Relaxed structures: Y6PbGe3Si4

Biaxial strain was applied to Y6PbGe3Si4 in the (001) plane. Positive strain is tensile. Indices refer to the conventional cell of the ordered crystal (P1). The atoms and the rest of the lattice relaxed, so that the only stress is the imposed one.

Y6PbGe3Si4 (P1), -1.5% biaxial strain in the (001) plane, relaxed in r2SCAN (VASP):
14
Lattice="0.9578 -5.64 -0.0415 7.3496 0.1082 0.002 -3.2534 2.1961 7.3424" pbc="T T T"
Pb 4.88 -1.633 0.741
Si 7.064 -3.049 0.773
Y 4.791 -4.71 1.732
Y 2.217 -2.506 2.017
Si 0.129 -4.352 2.788
Ge 1.24 0.057 2.89
Y -1.122 -1.737 3.728
Ge 3.782 -3.41 4.422
Si 4.877 0.973 4.514
Y 2.785 -0.862 5.317
Y 0.171 1.475 5.545
Si -1.908 -0.379 6.486
Ge 0.162 -1.618 6.556
Y -2.19 -3.429 7.261

Y6PbGe3Si4 (P1), -1.5% biaxial strain in the (001) plane, relaxed in PBEsol (VASP):
14
Lattice="1.0365 -5.5404 0.0028 7.342 0.0026 -0.031 -3.3137 2.1355 7.2344" pbc="T T T"
Pb 4.895 -1.673 0.713
Si 7.096 -3.062 0.773
Y 4.852 -4.695 1.704
Y 2.255 -2.481 1.989
Si 0.185 -4.315 2.778
Ge 1.28 0.07 2.897
Y -1.108 -1.726 3.691
Ge 3.752 -3.494 4.327
Si 4.827 0.859 4.422
Y 2.763 -0.956 5.247
Y 0.112 1.401 5.474
Si -1.932 -0.427 6.39
Ge 0.166 -1.63 6.487
Y -2.168 -3.393 7.201

Y6PbGe3Si4 (P1), -3% biaxial strain in the (001) plane, relaxed in r2SCAN (VASP):
14
Lattice="0.9431 -5.554 -0.0384 7.2374 0.1066 -0.0327 -3.2379 2.153 7.4415" pbc="T T T"
Pb 4.802 -1.608 0.712
Si 6.965 -3.009 0.753
Y 4.708 -4.643 1.739
Y 2.182 -2.457 2.035
Si 0.104 -4.28 2.832
Ge 1.221 0.071 2.945
Y -1.13 -1.713 3.782
Ge 3.686 -3.382 4.436
Si 4.787 0.947 4.542
Y 2.711 -0.865 5.375
Y 0.145 1.447 5.608
Ge 0.137 -1.602 6.644
Si -1.918 -0.384 6.568
Y -2.186 -3.391 7.355

Y6PbGe3Si4 (P1), -3% biaxial strain in the (001) plane, relaxed in PBEsol (VASP):
14
Lattice="1.0207 -5.456 0 7.23 0.0028 -0.0651 -3.2987 2.0991 7.3405" pbc="T T T"
Si 6.992 -3.031 0.742
Pb 4.821 -1.638 0.69
Y 4.756 -4.624 1.717
Y 2.221 -2.439 2.005
Si 0.157 -4.235 2.82
Ge 1.24 0.061 2.938
Y -1.118 -1.698 3.748
Ge 3.675 -3.436 4.356
Si 4.739 0.832 4.453
Y 2.684 -0.944 5.307
Y 0.096 1.376 5.535
Si -1.94 -0.417 6.483
Ge 0.135 -1.616 6.574
Y -2.165 -3.35 7.296

Y6PbGe3Si4 (P1), -4.5% biaxial strain in the (001) plane, relaxed in r2SCAN (VASP):
14
Lattice="0.9284 -5.4681 -0.0424 7.1251 0.1049 -0.0631 -3.2184 2.1205 7.552" pbc="T T T"
Si 6.866 -2.969 0.733
Pb 4.725 -1.575 0.685
Y 4.622 -4.571 1.747
Y 2.148 -2.406 2.054
Si 0.08 -4.204 2.875
Ge 1.2 0.082 3.009
Y -1.136 -1.684 3.839
Ge 3.594 -3.338 4.454
Si 4.699 0.928 4.58
Y 2.638 -0.858 5.442
Y 0.122 1.425 5.679
Ge 0.116 -1.581 6.74
Si -1.923 -0.382 6.657
Y -2.176 -3.343 7.45

Y6PbGe3Si4 (P1), -4.5% biaxial strain in the (001) plane, relaxed in PBEsol (VASP):
14
Lattice="1.0048 -5.3716 -0.0078 7.118 0.003 -0.0991 -3.2841 2.0696 7.4566" pbc="T T T"
Si 6.889 -2.999 0.709
Pb 4.746 -1.601 0.664
Y 4.66 -4.551 1.728
Y 2.186 -2.394 2.021
Si 0.129 -4.154 2.862
Ge 1.202 0.058 2.988
Y -1.127 -1.666 3.808
Ge 3.595 -3.374 4.383
Si 4.649 0.813 4.491
Y 2.606 -0.929 5.374
Y 0.079 1.355 5.602
Si -1.947 -0.406 6.58
Ge 0.107 -1.598 6.669
Y -2.16 -3.302 7.393

Y6PbGe3Si4 (P1), -4.5% biaxial strain in the (001) plane, other dimensions held, relaxed in r2SCAN (VASP):
14
Lattice="0.9285 -5.4683 -0.0488 7.126 0.1053 0.0405 -3.1163 2.149 7.2486" pbc="T T T"
Pb 4.729 -1.562 0.729
Si 6.853 -2.942 0.805
Y 4.654 -4.559 1.728
Y 2.168 -2.41 1.994
Si 0.14 -4.221 2.745
Ge 1.243 0.073 2.902
Y -1.074 -1.676 3.666
Ge 3.667 -3.305 4.354
Si 4.748 0.958 4.496
Y 2.72 -0.837 5.279
Y 0.193 1.448 5.486
Si -1.818 -0.364 6.393
Ge 0.205 -1.558 6.497
Y -2.081 -3.309 7.168

Y6PbGe3Si4 (P1), -4.5% biaxial strain in the (001) plane, other dimensions held, relaxed in PBEsol (VASP):
14
Lattice="1.005 -5.3717 -0.0005 7.1184 0.0025 0.003 -3.1805 2.0807 7.1376" pbc="T T T"
Pb 4.747 -1.6 0.708
Si 6.88 -2.967 0.794
Y 4.698 -4.546 1.706
Y 2.204 -2.396 1.971
Si 0.19 -4.184 2.736
Ge 1.256 0.06 2.887
Y -1.062 -1.67 3.633
Ge 3.657 -3.369 4.278
Si 4.699 0.835 4.395
Y 2.692 -0.927 5.202
Y 0.142 1.369 5.406
Si -1.843 -0.408 6.304
Ge 0.198 -1.581 6.419
Y -2.065 -3.283 7.107
